Relaxed structures: BaLa8Ir4

Films of BaLa8Ir4 with (110) faces were cut to different thicknesses. Each has the bulk's composition, and bare surfaces. Indices refer to the conventional cell of the ordered crystal (C2/m). The in-plane lattice was held at the bulk's, and all atoms relaxed.

The (110) surface of BaLa8Ir4 (C2/m), 4.1 Å film, relaxed in PBEsol:
13
Lattice="10.3566 -0.0034 0 -1.3734 10.4695 0 0 0 15.9653" pbc="T T F"
La 6.315 3.884 6.253
La 3.063 0.038 6.822
La 8.774 7.305 6.768
Ir 4.182 2.48 7.057
La 2.255 4.163 7.551
Ir 6.761 5.913 7.946
Ba 9.485 0.745 7.983
Ir 0.479 6.05 8.019
La 4.984 7.8 8.414
Ir 3.058 9.483 8.909
La 5.55 1.455 9.143
La 8.821 4.654 9.197
La 0.924 8.079 9.712

The (110) surface of BaLa8Ir4 (C2/m), 8.2 Å film, relaxed in PBEsol:
26
Lattice="10.3566 -0.0034 0 -1.3734 10.4695 0 0 0 20.0563" pbc="T T F"
Ir 4.725 2.065 6.891
La 5.622 4.623 7.036
La 1.914 10.189 7.059
La 9.211 5.766 7.181
Ba 9.203 1.674 7.721
La 2.456 3.345 7.954
La 5.263 8.645 8.229
Ir 6.874 6.392 8.713
Ir 0.072 4.247 9.057
La 1.653 6.764 9.313
La 5.528 1.59 9.406
Ir 2.864 9.426 9.45
La 8.778 8.321 9.703
La 7.946 4.387 10.353
Ir 3.504 3.285 10.606
La 2.213 0.652 10.651
La 4.714 5.947 10.743
Ir 6.295 8.464 10.999
Ir -0.506 6.319 11.344
La 1.105 4.066 11.827
La 3.911 9.366 12.102
Ba 8.894 0.565 12.335
La 7.513 6.941 12.875
La 4.453 2.522 12.997
La 0.745 8.088 13.02
Ir 3.016 0.177 13.165

The (110) surface of BaLa8Ir4 (C2/m), 12.3 Å film, relaxed in PBEsol:
39
Lattice="10.3566 -0.0034 0 -1.3734 10.4695 0 0 0 24.1472" pbc="T T F"
Ba 8.356 2.443 6.391
La 8.648 6.776 6.685
La 5.087 4.889 6.822
Ir 4.683 2.29 6.857
La 1.951 10.372 6.949
Ir -0.08 4.9 7.464
La 5.149 8.769 7.989
La 2.099 3.217 8.203
Ir 6.615 6.499 8.575
La 1.264 6.912 9.226
Ir 2.843 9.466 9.329
La 5.442 1.779 9.356
La 8.58 4.585 9.553
Ir 3.349 3.1 10.721
La 4.811 5.635 10.662
La 7.875 8.056 10.661
La 2.28 0.413 10.908
Ir -0.485 6.253 11.444
La 4.106 9.167 11.886
Ba 8.613 1.493 12.074
La 1.39 4.293 12.262
Ir 5.981 7.206 12.703
La 4.589 2.577 13.239
Ir 2.147 10.359 13.426
La 7.977 5.401 13.486
La 0.685 7.825 13.485
La 7.272 8.871 14.594
La 1.427 1.211 14.792
Ir 2.653 3.994 14.818
La 4.232 6.548 14.921
Ir 9.237 6.958 15.572
La 3.397 10.243 15.944
La 0.347 4.691 16.158
Ir 5.575 8.56 16.683
La 3.545 3.088 17.198
Ir 2.186 0.7 17.29
La 0.409 8.571 17.325
La 7.204 6.681 17.462
Ba 8.869 0.543 17.756
